Relaxed structures: BaTa6O16

In BaTa6O16, one O atom in 32 (site 4 of 10) was replaced by P, S or Se. All runs used one cell of 46 atoms, in which the atoms and the lattice relaxed.

BaTa6O16 (Amm2), relaxed in HSE06:
{"group": "Amm2", "cell": {"a": 3.872, "b": 10.285, "c": 15.101}, "sites": [["Ba", "2a", 0, 0, 0.0003], ["O", "2a", 0, 0, 0.5966], ["O", "2a", 0, 0, 0.8149], ["O", "2b", 0.5, 0, 0.1226], ["O", "2b", 0.5, 0, 0.4572], ["O", "4d", 0, 0.1762, 0.1483], ["O", "4d", 0, 0.1907, 0.4185], ["O", "4e", 0.5, 0.1221, 0.7054], ["O", "4e", 0.5, 0.127, 0.9049], ["O", "4e", 0.5, 0.1515, 0.2887], ["O", "4e", 0.5, 0.1978, 0.5526], ["Ta", "2b", 0.5, 0, 0.5926], ["Ta", "2b", 0.5, 0, 0.8059], ["Ta", "4e", 0.5, 0.1853, 0.4155], ["Ta", "4e", 0.5, 0.1859, 0.1668]]}

P substituting for O (site 4 of 10) in BaTa6O16 (Amm2), 1 in 32, spin-polarized, relaxed in HSE06:
{"group": "Imm2", "cell": {"a": 7.731, "b": 10.635, "c": 15.166}, "sites": [["Ba", "4c", 0.2457, 0, 0.2549], ["O", "2a", 0, 0, 0.1234], ["O", "2a", 0, 0, 0.7997], ["O", "2b", 0, 0.5, 0.2953], ["O", "4c", 0.2498, 0.5, 0.155], ["O", "4c", 0.2498, 0, 0.4331], ["O", "4d", 0, 0.1091, 0.5441], ["O", "4d", 0, 0.1275, 0.3436], ["O", "4d", 0, 0.1569, 0.9632], ["O", "4d", 0, 0.1861, 0.6991], ["O", "4d", 0, 0.306, 0.1965], ["O", "4d", 0, 0.3252, 0.4583], ["O", "4d", 0, 0.3701, 0.8488], ["O", "4d", 0, 0.3807, 0.0449], ["O", "8e", 0.2493, 0.192, 0.829], ["O", "8e", 0.2498, 0.3106, 0.6015], ["P", "2b", 0, 0.5, 0.6132], ["Ta", "2a", 0, 0, 0.4375], ["Ta", "2a", 0, 0, 0.663], ["Ta", "2b", 0, 0.5, 0.1578], ["Ta", "2b", 0, 0.5, 0.9459], ["Ta", "4d", 0, 0.186, 0.8373], ["Ta", "4d", 0, 0.1888, 0.085], ["Ta", "4d", 0, 0.283, 0.5821], ["Ta", "4d", 0, 0.3159, 0.3338]]}

P substituting for O (site 4 of 10) in BaTa6O16 (Amm2), 1 in 32, spin-polarized, relaxed in PBEsol:
{"group": "Imm2", "cell": {"a": 7.745, "b": 10.627, "c": 15.12}, "sites": [["Ba", "4c", 0.2472, 0, 0.2545], ["O", "2a", 0, 0, 0.1244], ["O", "2a", 0, 0, 0.8], ["O", "2b", 0, 0.5, 0.2949], ["O", "4c", 0.2499, 0, 0.4322], ["O", "4c", 0.25, 0.5, 0.1538], ["O", "4d", 0, 0.1096, 0.5431], ["O", "4d", 0, 0.1274, 0.3417], ["O", "4d", 0, 0.1568, 0.964], ["O", "4d", 0, 0.1856, 0.6994], ["O", "4d", 0, 0.307, 0.1959], ["O", "4d", 0, 0.3253, 0.4588], ["O", "4d", 0, 0.3704, 0.8474], ["O", "4d", 0, 0.3796, 0.044], ["O", "8e", 0.2493, 0.192, 0.8287], ["O", "8e", 0.2495, 0.3118, 0.604], ["P", "2b", 0, 0.5, 0.6111], ["Ta", "2a", 0, 0, 0.4363], ["Ta", "2a", 0, 0, 0.6624], ["Ta", "2b", 0, 0.5, 0.1573], ["Ta", "2b", 0, 0.5, 0.9455], ["Ta", "4d", 0, 0.1858, 0.8378], ["Ta", "4d", 0, 0.1883, 0.0869], ["Ta", "4d", 0, 0.2831, 0.5838], ["Ta", "4d", 0, 0.3162, 0.334]]}

P substituting for O (site 4 of 10) in BaTa6O16 (Amm2), 1 in 32, spin-polarized, relaxed in r2SCAN:
{"group": "Imm2", "cell": {"a": 7.75, "b": 10.636, "c": 15.187}, "sites": [["Ba", "4c", 0.2458, 0, 0.2547], ["O", "2a", 0, 0, 0.1233], ["O", "2a", 0, 0, 0.7998], ["O", "2b", 0, 0.5, 0.2951], ["O", "4c", 0.2498, 0.5, 0.1546], ["O", "4c", 0.2498, 0, 0.4336], ["O", "4d", 0, 0.1094, 0.5438], ["O", "4d", 0, 0.1276, 0.3435], ["O", "4d", 0, 0.1562, 0.9632], ["O", "4d", 0, 0.1863, 0.6992], ["O", "4d", 0, 0.3057, 0.1964], ["O", "4d", 0, 0.3257, 0.4583], ["O", "4d", 0, 0.3702, 0.8486], ["O", "4d", 0, 0.3801, 0.0446], ["O", "8e", 0.2493, 0.1923, 0.8286], ["O", "8e", 0.2498, 0.3103, 0.6019], ["P", "2b", 0, 0.5, 0.6124], ["Ta", "2a", 0, 0, 0.4376], ["Ta", "2a", 0, 0, 0.663], ["Ta", "2b", 0, 0.5, 0.1578], ["Ta", "2b", 0, 0.5, 0.946], ["Ta", "4d", 0, 0.186, 0.8375], ["Ta", "4d", 0, 0.1888, 0.0854], ["Ta", "4d", 0, 0.2831, 0.5826], ["Ta", "4d", 0, 0.3159, 0.334]]}

P substituting for O (site 4 of 10) in BaTa6O16 (Amm2), 1 in 32, spin-polarized, relaxed in r2SCAN+D3(BJ):
{"group": "Imm2", "cell": {"a": 7.738, "b": 10.612, "c": 15.155}, "sites": [["Ba", "4c", 0.246, 0, 0.2546], ["O", "2a", 0, 0, 0.1236], ["O", "2a", 0, 0, 0.7998], ["O", "2b", 0, 0.5, 0.2951], ["O", "4c", 0.2498, 0, 0.4335], ["O", "4c", 0.2499, 0.5, 0.1543], ["O", "4d", 0, 0.1095, 0.5437], ["O", "4d", 0, 0.1275, 0.3431], ["O", "4d", 0, 0.1554, 0.9633], ["O", "4d", 0, 0.1863, 0.6993], ["O", "4d", 0, 0.3059, 0.1963], ["O", "4d", 0, 0.3261, 0.4584], ["O", "4d", 0, 0.3704, 0.8483], ["O", "4d", 0, 0.3798, 0.0444], ["O", "8e", 0.2493, 0.1925, 0.8285], ["O", "8e", 0.2497, 0.3105, 0.6024], ["P", "2b", 0, 0.5, 0.6124], ["Ta", "2a", 0, 0, 0.4373], ["Ta", "2a", 0, 0, 0.6629], ["Ta", "2b", 0, 0.5, 0.1577], ["Ta", "2b", 0, 0.5, 0.9458], ["Ta", "4d", 0, 0.1859, 0.8377], ["Ta", "4d", 0, 0.1887, 0.0856], ["Ta", "4d", 0, 0.2832, 0.5828], ["Ta", "4d", 0, 0.316, 0.334]]}

S substituting for O (site 4 of 10) in BaTa6O16 (Amm2), 1 in 32, relaxed in HSE06:
{"group": "Imm2", "cell": {"a": 7.741, "b": 10.566, "c": 15.205}, "sites": [["Ba", "4c", 0.2402, 0, 0.2564], ["O", "2a", 0, 0, 0.1221], ["O", "2a", 0, 0, 0.7989], ["O", "2b", 0, 0.5, 0.2953], ["O", "4c", 0.2495, 0, 0.4351], ["O", "4c", 0.2497, 0.5, 0.1561], ["O", "4d", 0, 0.1117, 0.5458], ["O", "4d", 0, 0.1284, 0.3474], ["O", "4d", 0, 0.1549, 0.961], ["O", "4d", 0, 0.1885, 0.6994], ["O", "4d", 0, 0.3049, 0.198], ["O", "4d", 0, 0.3349, 0.459], ["O", "4d", 0, 0.3714, 0.8486], ["O", "4d", 0, 0.3811, 0.0454], ["O", "8e", 0.2488, 0.194, 0.0978], ["O", "8e", 0.25, 0.3066, 0.3299], ["S", "2b", 0, 0.5, 0.6273], ["Ta", "2a", 0, 0, 0.4408], ["Ta", "2a", 0, 0, 0.6637], ["Ta", "2b", 0, 0.5, 0.1572], ["Ta", "2b", 0, 0.5, 0.9457], ["Ta", "4d", 0, 0.1871, 0.8347], ["Ta", "4d", 0, 0.1879, 0.0814], ["Ta", "4d", 0, 0.2888, 0.5781], ["Ta", "4d", 0, 0.316, 0.3313]]}

S substituting for O (site 4 of 10) in BaTa6O16 (Amm2), 1 in 32, relaxed in PBEsol:
{"group": "Imm2", "cell": {"a": 7.755, "b": 10.568, "c": 15.144}, "sites": [["Ba", "4c", 0.2419, 0, 0.2556], ["O", "2a", 0, 0, 0.1233], ["O", "2a", 0, 0, 0.7992], ["O", "2b", 0, 0.5, 0.2952], ["O", "4c", 0.2495, 0, 0.4338], ["O", "4c", 0.25, 0.5, 0.1547], ["O", "4d", 0, 0.112, 0.5446], ["O", "4d", 0, 0.1282, 0.345], ["O", "4d", 0, 0.1554, 0.962], ["O", "4d", 0, 0.188, 0.6991], ["O", "4d", 0, 0.3062, 0.1971], ["O", "4d", 0, 0.3338, 0.4594], ["O", "4d", 0, 0.3716, 0.8469], ["O", "4d", 0, 0.3802, 0.0443], ["O", "8e", 0.249, 0.1931, 0.1006], ["O", "8e", 0.2499, 0.1933, 0.8295], ["S", "2b", 0, 0.5, 0.6247], ["Ta", "2a", 0, 0, 0.4392], ["Ta", "2a", 0, 0, 0.6629], ["Ta", "2b", 0, 0.5, 0.1567], ["Ta", "2b", 0, 0.5, 0.9451], ["Ta", "4d", 0, 0.1867, 0.8357], ["Ta", "4d", 0, 0.1882, 0.084], ["Ta", "4d", 0, 0.288, 0.5806], ["Ta", "4d", 0, 0.3163, 0.3322]]}

S substituting for O (site 4 of 10) in BaTa6O16 (Amm2), 1 in 32, relaxed in r2SCAN:
{"group": "Imm2", "cell": {"a": 7.76, "b": 10.569, "c": 15.22}, "sites": [["Ba", "4c", 0.2404, 0, 0.256], ["O", "2a", 0, 0, 0.1221], ["O", "2a", 0, 0, 0.799], ["O", "2b", 0, 0.5, 0.2953], ["O", "4c", 0.2495, 0, 0.4355], ["O", "4c", 0.2498, 0.5, 0.1557], ["O", "4d", 0, 0.112, 0.5456], ["O", "4d", 0, 0.1285, 0.3473], ["O", "4d", 0, 0.1543, 0.9611], ["O", "4d", 0, 0.1888, 0.6994], ["O", "4d", 0, 0.3047, 0.1978], ["O", "4d", 0, 0.3354, 0.459], ["O", "4d", 0, 0.3716, 0.8483], ["O", "4d", 0, 0.3807, 0.0451], ["O", "8e", 0.2487, 0.1945, 0.0982], ["O", "8e", 0.25, 0.1938, 0.8296], ["S", "2b", 0, 0.5, 0.6262], ["Ta", "2a", 0, 0, 0.4407], ["Ta", "2a", 0, 0, 0.6637], ["Ta", "2b", 0, 0.5, 0.1572], ["Ta", "2b", 0, 0.5, 0.9458], ["Ta", "4d", 0, 0.1872, 0.835], ["Ta", "4d", 0, 0.188, 0.0819], ["Ta", "4d", 0, 0.2887, 0.5786], ["Ta", "4d", 0, 0.316, 0.3317]]}

S substituting for O (site 4 of 10) in BaTa6O16 (Amm2), 1 in 32, relaxed in r2SCAN+D3(BJ):
{"group": "Imm2", "cell": {"a": 7.749, "b": 10.545, "c": 15.184}, "sites": [["Ba", "4c", 0.2404, 0, 0.2559], ["O", "2a", 0, 0, 0.1225], ["O", "2a", 0, 0, 0.799], ["O", "2b", 0, 0.5, 0.2951], ["O", "4c", 0.2495, 0, 0.4354], ["O", "4c", 0.2498, 0.5, 0.1553], ["O", "4d", 0, 0.1121, 0.5453], ["O", "4d", 0, 0.1284, 0.3469], ["O", "4d", 0, 0.1537, 0.9612], ["O", "4d", 0, 0.1889, 0.6993], ["O", "4d", 0, 0.3048, 0.1977], ["O", "4d", 0, 0.3361, 0.4591], ["O", "4d", 0, 0.3718, 0.8479], ["O", "4d", 0, 0.3804, 0.0449], ["O", "8e", 0.2488, 0.1943, 0.0987], ["O", "8e", 0.2499, 0.1939, 0.8295], ["S", "2b", 0, 0.5, 0.6263], ["Ta", "2a", 0, 0, 0.4405], ["Ta", "2a", 0, 0, 0.6635], ["Ta", "2b", 0, 0.5, 0.157], ["Ta", "2b", 0, 0.5, 0.9455], ["Ta", "4d", 0, 0.187, 0.8352], ["Ta", "4d", 0, 0.188, 0.0823], ["Ta", "4d", 0, 0.2888, 0.579], ["Ta", "4d", 0, 0.3161, 0.3319]]}

Se substituting for O (site 4 of 10) in BaTa6O16 (Amm2), 1 in 32, relaxed in HSE06:
46
Lattice="7.7965 -0.0161 0.0269 3.883 -5.2394 -7.5659 -3.9357 5.3281 -7.6556" pbc="T T T"
Se 1.485 -0.017 -13.363
O 5.942 0.017 -13.255
O 2.128 -1.628 -10.757
O 5.712 -1.563 -10.82
O 5.86 1.676 -10.78
O 1.967 1.867 -10.789
O 9.494 -3.83 -9.185
O 5.927 -3.844 -9.147
O -2.057 3.975 -9.115
Ta 5.729 -1.863 -8.951
O 1.985 4.025 -9.011
Ta 1.785 -1.815 -8.853
O 7.738 -1.81 -8.917
O 3.86 -2.088 -8.77
Ta 2.06 2.048 -8.846
O 3.899 2.01 -8.838
Ta 5.927 2.06 -8.831
O -0.001 2.153 -8.797
O 5.778 0.033 -8.331
O 1.929 0.084 -8.281
Ba 3.707 -4.547 -7.819
Ba -0.007 5.193 -7.613
O 1.894 -2.088 -6.868
O 5.862 -2.01 -6.827
O 5.825 1.986 -6.808
O 1.98 2.108 -6.793
Ta 5.721 -0.019 -6.271
O -0.016 0.034 -6.231
Ta 1.83 0.035 -6.182
O 3.868 -0.036 -6.175
O 0.028 3.315 -5.389
O 7.814 -3.385 -5.282
O 3.874 -3.098 -5.215
Ta 2.116 3.327 -5.102
Ta 5.993 -3.056 -4.976
Ta -1.75 3.012 -4.959
O 3.914 3.068 -5.034
Ta 9.845 -3.277 -4.931
O 1.834 -1.265 -4.514
O 5.882 -1.183 -4.512
O 5.822 1.142 -4.473
O 1.903 1.228 -4.498
Ta 1.847 0.003 -2.958
Ta 5.713 -0.06 -2.873
O 3.847 -0.227 -2.843
O 7.746 0.033 -2.782

Se substituting for O (site 4 of 10) in BaTa6O16 (Amm2), 1 in 32, relaxed in PBEsol:
46
Lattice="7.7762 -0.0165 0.0308 3.8693 -5.2356 -7.5385 -3.9296 5.3327 -7.6377" pbc="T T T"
Se 1.44 -0.014 -13.289
O 5.939 0.033 -13.221
O 5.663 -1.554 -10.798
O 5.841 1.703 -10.757
O 1.947 1.892 -10.763
O 2.148 -1.625 -10.721
O 5.924 -3.835 -9.106
O 9.448 -3.829 -9.144
O -2.086 3.998 -9.047
Ta 5.728 -1.849 -8.927
O 7.712 -1.793 -8.91
O 1.989 4.035 -8.934
Ta 1.799 -1.81 -8.824
O 3.875 1.995 -8.813
Ta 1.998 2.054 -8.836
Ta 5.853 2.076 -8.815
O -0.011 2.169 -8.756
O 3.841 -2.096 -8.724
O 5.759 0.042 -8.306
O 1.919 0.088 -8.251
Ba 3.708 -4.533 -7.798
Ba -0.028 5.181 -7.585
O 1.879 -2.096 -6.834
O 5.86 -2.01 -6.809
O 5.795 1.988 -6.777
O 1.984 2.094 -6.757
Ta 1.864 0.048 -6.157
Ta 5.748 -0.008 -6.244
O 7.749 0.025 -6.173
O 3.85 -0.051 -6.137
O 0.03 3.343 -5.428
O 7.793 -3.416 -5.303
O 3.874 -3.084 -5.233
Ta 2.101 3.341 -5.11
Ta 5.963 -3.051 -4.997
Ta -1.751 3.009 -4.962
O 3.914 3.072 -5.015
Ta 9.807 -3.267 -4.946
O 1.818 -1.263 -4.496
O 5.881 -1.181 -4.493
O 1.9 1.245 -4.466
O 5.792 1.145 -4.436
Ta 1.864 0.005 -2.945
O 3.833 -0.283 -2.811
Ta 5.718 -0.076 -2.843
O 7.722 0.024 -2.761

Se substituting for O (site 4 of 10) in BaTa6O16 (Amm2), 1 in 32, relaxed in r2SCAN:
46
Lattice="7.7989 -0.0156 0.0262 3.8846 -5.2361 -7.5737 -3.9358 5.3324 -7.668" pbc="T T T"
Se 1.48 -0.017 -13.371
O 5.958 0.024 -13.273
O 2.155 -1.613 -10.766
O 5.69 -1.546 -10.84
O 5.872 1.683 -10.792
O 1.957 1.871 -10.804
O 5.946 -3.835 -9.163
O 9.481 -3.824 -9.209
O -2.076 3.991 -9.11
Ta 5.734 -1.852 -8.972
O 7.738 -1.786 -8.95
O 2.001 4.033 -9.015
Ta 1.789 -1.808 -8.862
O 3.898 2.005 -8.858
Ta 2.038 2.054 -8.869
O 3.86 -2.085 -8.774
Ta 5.904 2.074 -8.839
O -0.001 2.175 -8.792
O 5.78 0.039 -8.342
O 1.931 0.09 -8.289
Ba 3.709 -4.54 -7.826
Ba -0.004 5.191 -7.622
O 1.887 -2.101 -6.881
O 5.874 -2.017 -6.84
O 5.815 1.992 -6.815
O 1.996 2.111 -6.798
Ta 5.741 -0.016 -6.281
O -0.019 0.044 -6.242
Ta 1.847 0.046 -6.19
O 3.868 -0.048 -6.174
O 0.033 3.314 -5.415
O 7.82 -3.396 -5.291
O 3.879 -3.08 -5.228
Ta 2.118 3.333 -5.114
Ta 5.99 -3.057 -4.993
Ta -1.747 3.015 -4.96
O 3.921 3.061 -5.015
Ta 9.846 -3.271 -4.937
O 1.823 -1.265 -4.522
O 5.905 -1.184 -4.52
O 5.82 1.145 -4.476
O 1.905 1.236 -4.5
Ta 1.852 0.006 -2.964
O 3.846 -0.266 -2.855
Ta 5.719 -0.065 -2.879
O 7.748 0.039 -2.793

Se substituting for O (site 4 of 10) in BaTa6O16 (Amm2), 1 in 32, relaxed in r2SCAN+D3(BJ):
46
Lattice="7.7823 -0.015 0.0262 3.876 -5.218 -7.5568 -3.9271 5.3171 -7.6531" pbc="T T T"
Se 1.468 -0.021 -13.35
O 5.951 0.031 -13.249
O 5.66 -1.527 -10.818
O 5.869 1.675 -10.77
O 1.942 1.862 -10.783
O 2.169 -1.59 -10.742
O 9.448 -3.808 -9.191
O 5.941 -3.82 -9.142
O -2.084 3.986 -9.081
Ta 5.721 -1.843 -8.955
O 2.005 4.026 -8.988
O 7.719 -1.764 -8.949
Ta 2.038 2.047 -8.852
Ta 1.785 -1.801 -8.847
O 3.891 1.995 -8.849
Ta 5.895 2.07 -8.822
O -0.001 2.184 -8.764
O 3.848 -2.079 -8.749
O 5.766 0.045 -8.323
O 1.926 0.093 -8.269
Ba 3.698 -4.524 -7.812
Ba -0.005 5.172 -7.605
O 1.875 -2.095 -6.865
O 5.868 -2.012 -6.829
O 5.796 1.992 -6.798
O 2.004 2.107 -6.782
Ta 5.735 -0.013 -6.267
O 3.858 -0.053 -6.156
Ta 1.849 0.045 -6.175
O -0.021 0.052 -6.229
O 0.039 3.309 -5.418
O 7.802 -3.397 -5.281
O 3.873 -3.063 -5.225
Ta 2.118 3.321 -5.102
Ta 5.972 -3.052 -4.987
O 3.918 3.051 -4.983
Ta 9.823 -3.267 -4.93
Ta -1.735 3.008 -4.947
O 1.81 -1.262 -4.512
O 5.902 -1.181 -4.512
O 5.803 1.143 -4.463
O 1.901 1.237 -4.487
Ta 1.848 0.002 -2.956
Ta 5.705 -0.071 -2.873
O 3.835 -0.287 -2.849
O 7.728 0.046 -2.789
